Relaxed structures: CoRh3O8

In CoRh3O8, every O atom was replaced by S or Se. Each began in the structure of CoRh3O8, and the atoms and the lattice relaxed within its symmetry.

CoRh3O8 (R-3m), spin-polarized, relaxed in rVV10:
{"group": "R-3m", "cell": {"a": 6.09, "c": 12.8}, "sites": [["Co", "3a", 0, 0, 0], ["O", "6c", 0, 0, 0.2585], ["O", "18h", 0.0155, 0.5078, 0.7391], ["Rh", "9e", 0, 0.5, 0]]}

CoRh3O8 (R-3m), spin-polarized, relaxed in r2SCAN+rVV10:
{"group": "R-3m", "cell": {"a": 5.959, "c": 12.779}, "sites": [["Co", "3a", 0, 0, 0], ["O", "6c", 0, 0, 0.2582], ["O", "18h", 0.0153, 0.5077, 0.7384], ["Rh", "9e", 0, 0.5, 0]]}

CoRh3S8 (R-3m), unstable to distortion according to a learned potential, relaxed in r2SCAN+rVV10:
{"group": "R-3m", "cell": {"a": 6.802, "c": 15.681}, "sites": [["Co", "3a", 0, 0, 0], ["Rh", "9e", 0, 0.5, 0], ["S", "6c", 0, 0, 0.2511], ["S", "18h", 0.0143, 0.5071, 0.7452]]}

CoRh3Se8 (R-3m), unstable to distortion according to a learned potential, relaxed in r2SCAN+rVV10:
{"group": "R-3m", "cell": {"a": 7.071, "c": 16.712}, "sites": [["Co", "3a", 0, 0, 0], ["Rh", "9e", 0, 0.5, 0], ["Se", "6c", 0, 0, 0.2503], ["Se", "18h", 0.0134, 0.5067, 0.7464]]}
